Relaxed structures from a DFT study of B on O's site in Al2O3 (R-3c)

They can include metastable forms and reference structures, such as a clean host or a free molecule. Learned potentials proposed many of the starting structures, and made any amorphous part.

A periodic cell (Al32BO47, charge -1), relaxed in HSE06:
80
Lattice="-4.7595 -8.2436 0 -9.5189 0 0 -4.7595 -2.7479 -8.6638" pbc="T T T"
Al -14.271 -8.231 -8.429
Al -9.533 -8.203 -8.444
Al -11.904 -4.1 -8.403
Al -7.129 -4.11 -8.429
O -8.619 -9.549 -7.706
O -11.105 -2.613 -7.672
O -13.357 -9.613 -7.597
O -15.91 -8.321 -7.594
O -11.19 -8.328 -7.61
O -13.548 -6.734 -7.581
O -8.787 -6.731 -7.591
O -10.973 -5.474 -7.569
O -6.21 -5.484 -7.591
O -8.777 -4.226 -7.593
O -6.429 -2.61 -7.601
O -13.529 -4.177 -7.507
Al -11.902 -6.859 -6.733
Al -7.13 -6.84 -6.738
Al -9.517 -2.761 -6.735
Al -4.789 -2.575 -6.722
Al -11.956 -9.601 -6.269
Al -16.571 -9.546 -6.326
Al -9.509 -5.51 -6.256
Al -14.27 -5.443 -6.224
O -14.912 -9.697 -5.441
O -10.373 -9.66 -5.441
O -12.639 -8.121 -5.42
O -7.858 -8.087 -5.44
O -15.194 -6.86 -5.413
O -10.434 -6.882 -5.42
O -12.616 -5.655 -5.392
O -7.878 -5.623 -5.413
O -5.616 -4.085 -5.39
O -10.155 -4.046 -5.39
B -12.749 -2.748 -5.417
O -8.062 -2.749 -5.417
Al -9.511 -8.298 -4.608
Al -14.268 -8.23 -4.577
Al -7.198 -4.141 -4.564
Al -11.813 -4.194 -4.505
Al -11.889 -6.902 -4.096
Al -7.142 -6.883 -4.099
Al -4.79 -2.925 -4.113
Al -9.517 -2.738 -4.098
O -6.213 -8.268 -3.264
O -8.787 -7.005 -3.25
O -4.011 -1.32 -3.326
O -10.969 -8.258 -3.242
O -13.545 -7.009 -3.242
O -11.153 -5.42 -3.237
O -6.433 -5.412 -3.222
O -8.597 -4.13 -3.235
O -11.102 -2.884 -3.159
O -6.427 -2.886 -3.231
O -8.779 -1.27 -3.24
O -3.859 -4.193 -3.126
Al -9.513 -5.511 -2.402
Al -4.774 -5.54 -2.389
Al -7.129 -1.389 -2.405
Al -2.386 -1.399 -2.43
Al -14.276 -8.262 -1.927
Al -9.522 -8.245 -1.946
Al -11.912 -4.126 -1.899
Al -7.141 -4.124 -1.917
O -12.624 -8.37 -1.093
O -7.871 -8.361 -1.109
O -10.247 -6.753 -1.103
O -5.508 -6.765 -1.114
O -12.814 -5.496 -1.085
O -8.068 -5.496 -1.084
O -10.245 -4.243 -1.065
O -5.505 -4.231 -1.055
O -7.872 -2.634 -1.06
O -3.106 -2.626 -1.076
O -10.431 -1.364 -1.062
O -5.671 -1.384 -1.108
Al -11.913 -6.868 -0.27
Al -7.141 -6.869 -0.252
Al -9.524 -2.748 -0.223
Al -4.758 -2.73 -0.242

A periodic cell (Al32BO47, charge -2, net moment 1 μB), relaxed in HSE06:
80
Lattice="-4.7595 -8.2436 0 -9.5189 0 0 -4.7595 -2.7479 -8.6638" pbc="T T T"
Al -14.279 -8.242 -8.427
Al -9.531 -8.201 -8.446
Al -11.913 -4.101 -8.393
Al -7.123 -4.108 -8.431
O -8.633 -9.549 -7.728
O -11.086 -2.618 -7.694
O -13.351 -9.617 -7.596
O -15.915 -8.337 -7.574
O -11.188 -8.33 -7.616
O -13.55 -6.763 -7.586
O -8.788 -6.732 -7.588
O -10.977 -5.481 -7.564
O -6.227 -5.501 -7.602
O -13.576 -4.254 -7.613
O -8.775 -4.229 -7.594
O -6.412 -2.615 -7.596
Al -11.908 -6.874 -6.734
Al -7.126 -6.846 -6.733
Al -9.521 -2.761 -6.737
Al -4.731 -2.61 -6.718
Al -11.94 -9.614 -6.268
Al -9.503 -5.515 -6.254
Al -16.591 -9.567 -6.25
Al -14.265 -5.434 -6.238
O -14.894 -9.695 -5.438
O -10.379 -9.644 -5.435
O -12.634 -8.135 -5.421
O -7.862 -8.051 -5.429
O -15.188 -6.859 -5.413
O -10.429 -6.883 -5.419
O -12.62 -5.693 -5.404
O -7.874 -5.609 -5.412
O -5.621 -4.1 -5.398
O -10.136 -4.049 -5.394
B -12.774 -2.748 -5.416
O -8.057 -2.749 -5.416
Al -9.506 -8.308 -4.595
Al -14.262 -8.227 -4.579
Al -11.833 -4.174 -4.583
Al -7.181 -4.127 -4.565
Al -11.886 -6.896 -4.1
Al -7.148 -6.869 -4.099
Al -4.732 -2.888 -4.115
Al -9.521 -2.737 -4.095
O -6.217 -8.261 -3.269
O -11.157 -5.403 -3.259
O -10.987 -8.241 -3.231
O -13.546 -7.008 -3.244
O -8.789 -6.977 -3.246
O -6.43 -5.409 -3.217
O -8.591 -4.125 -3.237
O -6.411 -2.881 -3.237
O -8.776 -1.268 -3.238
O -4.058 -1.243 -3.219
O -3.873 -4.193 -3.105
O -11.084 -2.879 -3.137
Al -9.52 -5.5 -2.405
Al -4.772 -5.541 -2.387
Al -7.123 -1.39 -2.401
Al -2.395 -1.397 -2.44
Al -14.278 -8.266 -1.927
Al -9.522 -8.242 -1.935
Al -11.915 -4.124 -1.927
Al -7.137 -4.125 -1.924
O -12.629 -8.369 -1.093
O -7.868 -8.348 -1.087
O -5.511 -6.764 -1.122
O -10.25 -6.746 -1.101
O -12.807 -5.497 -1.084
O -8.066 -5.497 -1.085
O -10.249 -4.25 -1.067
O -7.869 -2.648 -1.082
O -3.112 -2.626 -1.076
O -10.443 -1.364 -1.075
O -5.683 -1.385 -1.093
O -5.509 -4.231 -1.047
Al -11.916 -6.869 -0.242
Al -7.137 -6.869 -0.245
Al -9.522 -2.751 -0.234
Al -4.759 -2.727 -0.241

A periodic cell (Al32BO47, charge -3), relaxed in HSE06:
80
Lattice="-4.7595 -8.2436 0 -9.5189 0 0 -4.7595 -2.7479 -8.6638" pbc="T T T"
Al -14.283 -8.248 -8.423
Al -9.529 -8.197 -8.447
Al -11.923 -4.093 -8.353
Al -7.123 -4.107 -8.447
O -8.646 -9.542 -7.736
O -13.611 -4.305 -7.681
O -11.057 -2.614 -7.719
O -13.347 -9.619 -7.593
O -15.915 -8.344 -7.556
O -11.187 -8.332 -7.625
O -13.55 -6.781 -7.591
O -8.787 -6.729 -7.59
O -10.978 -5.487 -7.557
O -6.238 -5.51 -7.621
O -8.775 -4.231 -7.599
O -6.409 -2.619 -7.598
Al -11.909 -6.892 -6.735
Al -7.117 -6.841 -6.735
Al -9.525 -2.76 -6.739
Al -4.689 -2.641 -6.724
Al -11.931 -9.629 -6.271
Al -9.495 -5.525 -6.252
Al -16.608 -9.567 -6.153
Al -14.25 -5.408 -6.24
O -14.874 -9.691 -5.433
O -10.394 -9.632 -5.431
O -12.632 -8.15 -5.423
O -7.861 -8.003 -5.426
O -10.42 -6.894 -5.418
O -15.18 -6.849 -5.416
O -12.62 -5.741 -5.408
O -7.87 -5.593 -5.41
O -10.115 -4.053 -5.4
O -5.636 -4.112 -5.404
B -12.797 -2.747 -5.412
O -8.058 -2.749 -5.417
Al -11.848 -4.177 -4.683
Al -9.489 -8.335 -4.593
Al -14.255 -8.217 -4.58
Al -7.171 -4.113 -4.562
Al -11.875 -6.901 -4.098
Al -7.151 -6.85 -4.098
Al -4.687 -2.859 -4.101
Al -9.526 -2.739 -4.093
O -6.219 -8.254 -3.276
O -11.158 -5.397 -3.277
O -10.998 -8.232 -3.213
O -13.544 -7.01 -3.243
O -8.789 -6.957 -3.242
O -6.428 -5.407 -3.209
O -8.587 -4.122 -3.239
O -6.407 -2.876 -3.234
O -8.776 -1.265 -3.235
O -3.888 -4.201 -3.094
O -11.053 -2.881 -3.11
O -4.094 -1.191 -3.149
Al -2.404 -1.405 -2.48
Al -9.524 -5.494 -2.41
Al -4.771 -5.546 -2.385
Al -7.123 -1.391 -2.386
Al -11.92 -4.128 -1.961
Al -14.278 -8.271 -1.927
Al -9.53 -8.225 -1.912
Al -7.134 -4.126 -1.928
O -12.636 -8.37 -1.078
O -7.87 -8.337 -1.071
O -5.514 -6.764 -1.13
O -10.256 -6.733 -1.095
O -12.801 -5.496 -1.084
O -8.065 -5.497 -1.084
O -10.254 -4.263 -1.074
O -7.869 -2.659 -1.097
O -3.119 -2.626 -1.091
O -10.455 -1.362 -1.088
O -5.697 -1.385 -1.08
O -5.513 -4.232 -1.038
Al -9.53 -2.767 -0.257
Al -11.921 -6.866 -0.209
Al -7.135 -6.868 -0.242
Al -4.759 -2.722 -0.243

A periodic cell (Al32BO47, charge +5), relaxed in DD-RSH-CAM:
80
Lattice="-4.7595 -8.2436 0 -9.5189 0 0 -4.7595 -2.7479 -8.6638" pbc="T T T"
Al -11.844 -3.986 -8.618
Al -14.244 -8.235 -8.461
Al -9.513 -8.255 -8.438
Al -7.136 -4.1 -8.443
O -15.912 -8.239 -7.661
O -11.109 -2.518 -7.677
O -13.329 -9.588 -7.599
O -11.144 -8.418 -7.598
O -13.554 -6.698 -7.574
O -8.828 -6.725 -7.618
O -6.13 -5.409 -7.579
O -8.875 -4.265 -7.577
O -6.433 -2.649 -7.584
O -8.559 -9.627 -7.526
O -11.213 -5.456 -7.439
O -13.047 -4.019 -7.145
Al -11.939 -7.078 -6.775
Al -7.142 -6.794 -6.761
Al -9.509 -2.691 -6.838
Al -4.859 -2.669 -6.778
Al -16.506 -9.39 -6.45
B -11.921 -4.697 -6.435
Al -11.933 -9.674 -6.265
Al -9.492 -5.596 -6.305
Al -14.36 -5.52 -6.216
O -10.831 -4.08 -5.663
O -7.839 -8.131 -5.464
O -7.89 -5.606 -5.45
O -15.034 -9.754 -5.444
O -10.18 -9.794 -5.407
O -12.629 -8.148 -5.427
O -15.223 -6.863 -5.419
O -10.47 -6.894 -5.438
O -12.625 -5.508 -5.449
O -5.416 -3.96 -5.409
O -8.172 -2.803 -5.436
Al -9.464 -8.27 -4.601
Al -14.296 -8.218 -4.572
Al -7.209 -4.151 -4.567
Al -11.846 -4.261 -4.198
Al -7.132 -6.882 -4.082
Al -11.85 -6.996 -4.048
Al -4.93 -2.751 -3.951
Al -9.483 -2.636 -4.026
O -10.93 -8.313 -3.265
O -6.2 -8.25 -3.258
O -13.534 -6.952 -3.299
O -8.777 -7.022 -3.279
O -6.435 -5.358 -3.27
O -8.682 -4.13 -3.314
O -3.844 -4.081 -3.257
O -11.147 -2.888 -3.266
O -3.995 -1.331 -3.308
O -8.786 -1.205 -3.261
O -11.176 -5.488 -3.184
O -6.522 -2.87 -3.239
Al -7.167 -1.358 -2.457
Al -9.486 -5.537 -2.424
Al -4.789 -5.513 -2.422
Al -2.368 -1.368 -2.431
Al -14.292 -8.223 -1.937
Al -9.495 -8.24 -1.943
Al -7.147 -4.107 -1.904
Al -11.894 -4.135 -1.753
O -7.854 -8.38 -1.098
O -12.615 -8.319 -1.125
O -10.211 -6.755 -1.115
O -5.477 -6.746 -1.096
O -12.846 -5.488 -1.075
O -8.057 -5.473 -1.097
O -10.239 -4.264 -1.102
O -5.497 -4.199 -1.08
O -7.894 -2.576 -1.058
O -3.052 -2.624 -1.069
O -10.387 -1.367 -1.056
O -5.665 -1.398 -1.106
Al -7.135 -6.867 -0.291
Al -11.862 -6.834 -0.342
Al -9.551 -2.829 -0.347
Al -4.681 -2.744 -0.333

A periodic cell (Al32BO47, charge +4, net moment 1 μB), relaxed in DD-RSH-CAM:
80
Lattice="-4.7595 -8.2436 0 -9.5189 0 0 -4.7595 -2.7479 -8.6638" pbc="T T T"
Al -11.854 -4.004 -8.64
Al -14.265 -8.257 -8.45
Al -9.514 -8.257 -8.438
Al -7.119 -4.102 -8.427
O -11.122 -2.561 -7.677
O -13.329 -9.609 -7.6
O -8.576 -9.624 -7.554
O -11.15 -8.419 -7.605
O -15.924 -8.307 -7.609
O -13.564 -6.726 -7.582
O -8.826 -6.731 -7.611
O -6.138 -5.439 -7.584
O -8.862 -4.268 -7.585
O -6.398 -2.657 -7.565
O -11.211 -5.48 -7.464
O -13.073 -4.091 -7.218
Al -11.944 -7.085 -6.779
Al -9.524 -2.706 -6.829
Al -7.144 -6.844 -6.749
Al -4.798 -2.673 -6.713
B -11.915 -4.712 -6.463
Al -16.586 -9.501 -6.352
Al -11.925 -9.686 -6.265
Al -9.488 -5.588 -6.296
Al -14.364 -5.523 -6.234
O -10.773 -4.127 -5.699
O -12.626 -5.503 -5.469
O -15.012 -9.765 -5.431
O -10.23 -9.766 -5.398
O -12.633 -8.142 -5.434
O -7.857 -8.121 -5.445
O -15.222 -6.865 -5.418
O -10.474 -6.89 -5.442
O -7.885 -5.606 -5.443
O -5.445 -3.985 -5.416
O -8.166 -2.811 -5.435
Al -9.487 -8.258 -4.59
Al -14.29 -8.217 -4.579
Al -7.182 -4.143 -4.571
Al -11.908 -4.11 -4.268
Al -11.851 -6.928 -4.057
Al -7.141 -6.877 -4.081
Al -4.86 -2.74 -4.004
Al -9.47 -2.63 -4.023
O -10.942 -8.27 -3.267
O -6.196 -8.242 -3.254
O -8.787 -6.994 -3.271
O -13.533 -6.94 -3.303
O -6.433 -5.361 -3.265
O -8.662 -4.114 -3.3
O -6.478 -2.862 -3.255
O -4.017 -1.287 -3.265
O -8.772 -1.196 -3.264
O -11.192 -5.399 -3.231
O -3.851 -4.081 -3.206
O -11.125 -2.853 -3.241
Al -7.142 -1.352 -2.48
Al -9.507 -5.512 -2.426
Al -4.785 -5.506 -2.417
Al -2.37 -1.355 -2.421
Al -14.28 -8.222 -1.934
Al -9.492 -8.231 -1.943
Al -7.141 -4.11 -1.916
Al -11.898 -4.145 -1.798
O -7.845 -8.372 -1.087
O -12.611 -8.318 -1.13
O -10.227 -6.75 -1.114
O -5.477 -6.745 -1.102
O -12.841 -5.49 -1.067
O -8.062 -5.474 -1.094
O -10.25 -4.269 -1.094
O -5.497 -4.201 -1.069
O -7.891 -2.59 -1.081
O -3.043 -2.624 -1.071
O -5.664 -1.396 -1.112
O -10.38 -1.365 -1.049
Al -7.13 -6.865 -0.283
Al -11.873 -6.835 -0.293
Al -9.545 -2.835 -0.343
Al -4.671 -2.743 -0.335

A periodic cell (Al32BO47, charge +3), relaxed in DD-RSH-CAM:
80
Lattice="-4.7595 -8.2436 0 -9.5189 0 0 -4.7595 -2.7479 -8.6638" pbc="T T T"
Al -11.831 -4.236 -8.63
Al -14.278 -8.26 -8.406
Al -9.556 -8.207 -8.419
Al -7.152 -4.102 -8.44
O -13.39 -9.619 -7.554
O -11.191 -8.356 -7.561
O -15.94 -8.344 -7.58
O -13.559 -6.674 -7.579
O -8.774 -6.738 -7.58
O -10.972 -5.501 -7.605
O -6.133 -5.411 -7.565
O -8.789 -4.229 -7.574
O -6.465 -2.609 -7.589
O -8.581 -9.593 -7.54
O -11.241 -2.822 -7.435
O -13.224 -3.977 -7.311
Al -11.892 -6.852 -6.737
Al -7.132 -6.77 -6.735
Al -9.445 -2.775 -6.665
Al -4.942 -2.603 -6.734
B -12.266 -3.283 -6.578
Al -9.516 -5.511 -6.255
Al -11.962 -9.559 -6.245
Al -16.582 -9.368 -6.233
Al -14.275 -5.511 -6.172
O -15.012 -9.717 -5.415
O -10.22 -9.735 -5.393
O -12.649 -8.104 -5.404
O -7.879 -8.076 -5.381
O -15.216 -6.862 -5.405
O -10.449 -6.866 -5.412
O -12.615 -5.602 -5.384
O -7.854 -5.586 -5.421
O -10.225 -4.035 -5.384
O -5.426 -3.939 -5.407
O -8.062 -2.73 -5.391
Al -9.527 -8.22 -4.554
Al -7.169 -4.122 -4.558
Al -14.287 -8.228 -4.539
Al -11.822 -4.209 -4.449
Al -11.911 -6.892 -4.084
Al -7.149 -6.858 -4.057
Al -9.523 -2.741 -4.053
Al -4.874 -2.753 -3.966
O -10.974 -8.252 -3.256
O -3.834 -4.092 -3.274
O -11.182 -2.874 -3.252
O -4.024 -1.297 -3.29
O -6.224 -8.242 -3.236
O -13.56 -6.98 -3.23
O -8.807 -6.991 -3.225
O -11.19 -5.409 -3.21
O -6.421 -5.363 -3.249
O -8.618 -4.129 -3.228
O -6.476 -2.861 -3.226
O -8.814 -1.249 -3.245
Al -7.174 -1.344 -2.482
Al -9.531 -5.512 -2.398
Al -4.781 -5.499 -2.402
Al -2.393 -1.371 -2.416
Al -14.3 -8.237 -1.911
Al -9.525 -8.241 -1.913
Al -11.931 -4.118 -1.893
Al -7.165 -4.138 -1.913
O -12.615 -8.368 -1.072
O -7.873 -8.367 -1.091
O -5.496 -6.752 -1.06
O -12.864 -5.473 -1.087
O -8.098 -5.499 -1.061
O -10.291 -4.289 -1.081
O -5.503 -4.228 -1.085
O -7.928 -2.639 -1.076
O -3.09 -2.632 -1.07
O -5.673 -1.406 -1.118
O -10.282 -6.803 -1.026
O -10.415 -1.378 -1.044
Al -7.158 -6.868 -0.252
Al -11.967 -6.817 -0.322
Al -9.599 -2.852 -0.326
Al -4.728 -2.763 -0.235

A periodic cell (Al32BO47, charge +2, net moment 1 μB), relaxed in DD-RSH-CAM:
80
Lattice="-4.7595 -8.2436 0 -9.5189 0 0 -4.7595 -2.7479 -8.6638" pbc="T T T"
Al -11.849 -4.198 -8.54
Al -14.281 -8.27 -8.406
Al -9.566 -8.185 -8.448
Al -7.141 -4.1 -8.438
O -13.39 -9.634 -7.559
O -8.617 -9.528 -7.642
O -11.198 -8.351 -7.576
O -15.941 -8.348 -7.584
O -13.565 -6.694 -7.59
O -8.77 -6.729 -7.589
O -10.968 -5.502 -7.58
O -6.139 -5.425 -7.573
O -8.78 -4.225 -7.58
O -6.444 -2.603 -7.593
O -11.27 -2.799 -7.374
O -13.295 -4.002 -7.285
Al -4.877 -2.561 -6.765
Al -11.901 -6.865 -6.729
Al -7.121 -6.794 -6.738
Al -9.468 -2.784 -6.654
B -12.339 -3.283 -6.403
Al -11.948 -9.584 -6.251
Al -16.625 -9.426 -6.26
Al -9.498 -5.521 -6.252
Al -14.266 -5.487 -6.185
O -15.017 -9.73 -5.411
O -10.222 -9.726 -5.407
O -12.642 -8.145 -5.402
O -7.877 -8.087 -5.397
O -15.205 -6.867 -5.412
O -10.438 -6.882 -5.414
O -12.628 -5.693 -5.373
O -7.837 -5.6 -5.42
O -5.445 -3.946 -5.389
O -8.043 -2.73 -5.39
O -10.124 -4.06 -5.345
Al -14.287 -8.247 -4.553
Al -9.52 -8.229 -4.557
Al -7.154 -4.123 -4.56
Al -11.802 -4.233 -4.532
Al -11.913 -6.912 -4.085
Al -7.14 -6.862 -4.072
Al -9.51 -2.755 -4.053
Al -4.858 -2.764 -3.998
O -6.416 -5.367 -3.251
O -3.833 -4.104 -3.289
O -11.172 -2.88 -3.255
O -4.027 -1.298 -3.291
O -10.972 -8.26 -3.242
O -6.225 -8.25 -3.244
O -13.56 -6.998 -3.231
O -8.8 -6.994 -3.228
O -11.18 -5.415 -3.233
O -8.595 -4.127 -3.209
O -6.457 -2.855 -3.214
O -8.807 -1.26 -3.232
Al -9.529 -5.512 -2.403
Al -4.772 -5.499 -2.422
Al -7.169 -1.353 -2.437
Al -2.391 -1.38 -2.424
Al -14.298 -8.236 -1.917
Al -9.529 -8.24 -1.908
Al -11.927 -4.109 -1.941
Al -7.161 -4.13 -1.909
O -12.623 -8.362 -1.058
O -7.87 -8.366 -1.094
O -5.51 -6.744 -1.09
O -12.859 -5.455 -1.128
O -8.098 -5.501 -1.065
O -10.289 -4.288 -1.093
O -5.503 -4.215 -1.083
O -3.095 -2.626 -1.085
O -5.683 -1.384 -1.083
O -10.289 -6.797 -1.029
O -7.916 -2.628 -1.047
O -10.417 -1.376 -1.046
Al -7.156 -6.866 -0.253
Al -11.988 -6.799 -0.317
Al -9.595 -2.852 -0.32
Al -4.731 -2.744 -0.229

A periodic cell (Al32BO47, charge +1), relaxed in DD-RSH-CAM:
80
Lattice="-4.7595 -8.2436 0 -9.5189 0 0 -4.7595 -2.7479 -8.6638" pbc="T T T"
Al -9.575 -8.153 -8.476
Al -11.868 -4.167 -8.46
Al -14.285 -8.273 -8.407
Al -7.13 -4.092 -8.433
O -8.637 -9.471 -7.725
O -13.389 -9.639 -7.564
O -15.944 -8.346 -7.586
O -11.202 -8.343 -7.59
O -13.568 -6.713 -7.598
O -8.764 -6.715 -7.595
O -10.963 -5.501 -7.562
O -6.148 -5.433 -7.579
O -8.772 -4.219 -7.585
O -6.419 -2.593 -7.594
O -11.273 -2.767 -7.363
O -13.349 -4.036 -7.278
Al -4.807 -2.494 -6.787
Al -11.907 -6.876 -6.724
Al -7.11 -6.805 -6.739
Al -9.496 -2.786 -6.651
Al -11.94 -9.608 -6.253
Al -16.679 -9.464 -6.283
Al -9.484 -5.528 -6.251
Al -14.254 -5.463 -6.191
B -12.438 -3.243 -6.237
O -15.026 -9.74 -5.405
O -10.246 -9.708 -5.412
O -12.64 -8.184 -5.4
O -7.879 -8.082 -5.41
O -15.199 -6.869 -5.416
O -10.43 -6.897 -5.415
O -12.64 -5.776 -5.37
O -7.824 -5.606 -5.42
O -5.461 -3.963 -5.364
O -8.036 -2.733 -5.388
O -10.058 -4.082 -5.331
Al -14.289 -8.262 -4.565
Al -9.517 -8.239 -4.56
Al -11.785 -4.27 -4.611
Al -7.147 -4.121 -4.558
Al -11.916 -6.931 -4.086
Al -7.136 -6.863 -4.082
Al -9.511 -2.762 -4.052
Al -4.837 -2.781 -4.032
O -11.171 -5.421 -3.254
O -3.842 -4.115 -3.275
O -4.027 -1.301 -3.295
O -10.972 -8.264 -3.23
O -6.226 -8.254 -3.249
O -13.561 -7.013 -3.23
O -8.797 -6.994 -3.23
O -6.417 -5.372 -3.246
O -8.583 -4.124 -3.197
O -11.156 -2.878 -3.234
O -6.443 -2.851 -3.205
O -8.803 -1.268 -3.222
Al -9.529 -5.509 -2.405
Al -4.764 -5.498 -2.438
Al -7.165 -1.36 -2.404
Al -2.388 -1.385 -2.427
Al -11.927 -4.101 -1.978
Al -14.297 -8.235 -1.92
Al -9.53 -8.239 -1.908
Al -7.16 -4.122 -1.907
O -12.853 -5.444 -1.155
O -12.63 -8.355 -1.05
O -7.869 -8.36 -1.095
O -5.52 -6.732 -1.113
O -8.096 -5.502 -1.067
O -10.288 -4.282 -1.099
O -5.507 -4.199 -1.079
O -3.097 -2.617 -1.091
O -5.69 -1.366 -1.06
O -10.288 -6.789 -1.038
O -7.907 -2.619 -1.028
O -10.416 -1.371 -1.042
Al -7.151 -6.862 -0.251
Al -11.992 -6.786 -0.318
Al -9.588 -2.848 -0.307
Al -4.733 -2.721 -0.226

A periodic cell (Al32BO47, net moment 1 μB), relaxed in DD-RSH-CAM:
80
Lattice="-4.7595 -8.2436 0 -9.5189 0 0 -4.7595 -2.7479 -8.6638" pbc="T T T"
Al -14.268 -8.225 -8.43
Al -9.535 -8.192 -8.446
Al -11.898 -4.1 -8.411
Al -7.147 -4.107 -8.434
O -8.61 -9.54 -7.698
O -11.135 -2.595 -7.653
O -13.359 -9.606 -7.594
O -15.918 -8.29 -7.611
O -11.183 -8.341 -7.598
O -13.548 -6.722 -7.579
O -8.789 -6.719 -7.59
O -10.978 -5.474 -7.567
O -6.198 -5.455 -7.582
O -8.791 -4.217 -7.587
O -6.434 -2.61 -7.609
O -13.52 -4.154 -7.498
Al -4.8 -2.597 -6.802
Al -11.897 -6.865 -6.732
Al -7.132 -6.8 -6.739
Al -9.526 -2.745 -6.735
Al -16.595 -9.461 -6.39
Al -11.935 -9.611 -6.267
Al -9.519 -5.5 -6.254
Al -14.26 -5.452 -6.226
O -10.288 -9.719 -5.456
O -7.858 -8.067 -5.452
O -14.959 -9.703 -5.448
O -12.629 -8.145 -5.414
O -15.194 -6.852 -5.415
O -10.435 -6.89 -5.417
O -12.617 -5.676 -5.381
O -7.868 -5.6 -5.418
O -10.201 -4.041 -5.385
O -5.531 -4.027 -5.376
B -12.646 -2.749 -5.417
O -8.065 -2.75 -5.416
Al -9.5 -8.29 -4.607
Al -14.278 -8.243 -4.578
Al -7.176 -4.132 -4.565
Al -11.835 -4.28 -4.442
Al -11.892 -6.941 -4.093
Al -7.138 -6.876 -4.1
Al -9.526 -2.753 -4.097
Al -4.801 -2.9 -4.032
O -10.957 -8.286 -3.251
O -6.218 -8.267 -3.266
O -8.787 -7.017 -3.253
O -4.002 -1.342 -3.334
O -13.547 -7.02 -3.242
O -11.159 -5.45 -3.22
O -6.425 -5.399 -3.234
O -8.599 -4.135 -3.239
O -11.133 -2.901 -3.179
O -6.434 -2.886 -3.223
O -8.792 -1.278 -3.245
O -3.851 -4.2 -3.136
Al -9.508 -5.517 -2.402
Al -4.776 -5.549 -2.387
Al -7.146 -1.39 -2.399
Al -2.378 -1.398 -2.422
Al -14.285 -8.264 -1.938
Al -9.527 -8.243 -1.935
Al -11.914 -4.124 -1.869
Al -7.148 -4.126 -1.914
O -12.629 -8.371 -1.1
O -7.875 -8.367 -1.111
O -10.246 -6.755 -1.1
O -5.507 -6.765 -1.11
O -12.825 -5.497 -1.084
O -8.073 -5.497 -1.084
O -10.245 -4.242 -1.069
O -5.506 -4.231 -1.059
O -7.875 -2.629 -1.058
O -3.111 -2.625 -1.069
O -10.439 -1.368 -1.068
O -5.678 -1.382 -1.101
Al -11.914 -6.87 -0.301
Al -7.148 -6.868 -0.255
Al -9.528 -2.751 -0.234
Al -4.765 -2.729 -0.231

A periodic cell (Al32BO47, charge -1), relaxed in DD-RSH-CAM:
80
Lattice="-4.7595 -8.2436 0 -9.5189 0 0 -4.7595 -2.7479 -8.6638" pbc="T T T"
Al -14.273 -8.23 -8.431
Al -9.534 -8.197 -8.447
Al -11.906 -4.098 -8.403
Al -7.13 -4.107 -8.431
O -8.62 -9.538 -7.716
O -11.104 -2.608 -7.676
O -13.356 -9.609 -7.597
O -15.911 -8.322 -7.59
O -11.193 -8.325 -7.614
O -13.551 -6.732 -7.582
O -8.787 -6.726 -7.591
O -10.972 -5.471 -7.57
O -6.208 -5.48 -7.59
O -8.777 -4.225 -7.595
O -6.429 -2.605 -7.603
O -13.535 -4.179 -7.511
Al -11.903 -6.857 -6.732
Al -7.131 -6.835 -6.734
Al -9.514 -2.76 -6.733
Al -4.79 -2.561 -6.729
Al -11.959 -9.597 -6.27
Al -16.56 -9.538 -6.328
Al -9.508 -5.511 -6.259
Al -14.271 -5.441 -6.223
O -10.378 -9.653 -5.456
O -14.903 -9.695 -5.442
O -12.639 -8.121 -5.42
O -7.855 -8.08 -5.441
O -15.195 -6.861 -5.412
O -10.436 -6.882 -5.42
O -12.613 -5.663 -5.391
O -7.879 -5.623 -5.413
O -5.62 -4.093 -5.376
O -10.145 -4.049 -5.391
B -12.741 -2.749 -5.417
O -8.061 -2.75 -5.416
Al -9.511 -8.302 -4.61
Al -14.267 -8.231 -4.574
Al -7.2 -4.146 -4.562
Al -11.801 -4.203 -4.503
Al -11.891 -6.906 -4.099
Al -7.144 -6.884 -4.1
Al -4.792 -2.937 -4.106
Al -9.515 -2.737 -4.1
O -6.213 -8.269 -3.264
O -4.016 -1.316 -3.321
O -10.968 -8.261 -3.243
O -13.546 -7.014 -3.241
O -8.79 -7.006 -3.25
O -11.153 -5.418 -3.241
O -6.435 -5.414 -3.219
O -8.597 -4.132 -3.236
O -11.103 -2.889 -3.156
O -6.428 -2.891 -3.229
O -8.778 -1.271 -3.238
O -3.86 -4.203 -3.118
Al -9.513 -5.511 -2.401
Al -4.774 -5.544 -2.386
Al -7.129 -1.39 -2.402
Al -2.387 -1.4 -2.43
Al -14.278 -8.266 -1.93
Al -9.523 -8.244 -1.947
Al -11.916 -4.126 -1.897
Al -7.141 -4.126 -1.919
O -12.625 -8.373 -1.094
O -7.871 -8.362 -1.109
O -10.247 -6.751 -1.105
O -5.506 -6.764 -1.115
O -12.815 -5.497 -1.084
O -8.072 -5.497 -1.084
O -10.245 -4.246 -1.064
O -5.505 -4.231 -1.055
O -7.871 -2.634 -1.06
O -3.106 -2.623 -1.075
O -10.434 -1.366 -1.061
O -5.674 -1.384 -1.108
Al -11.916 -6.869 -0.272
Al -7.141 -6.868 -0.25
Al -9.523 -2.75 -0.222
Al -4.758 -2.728 -0.239
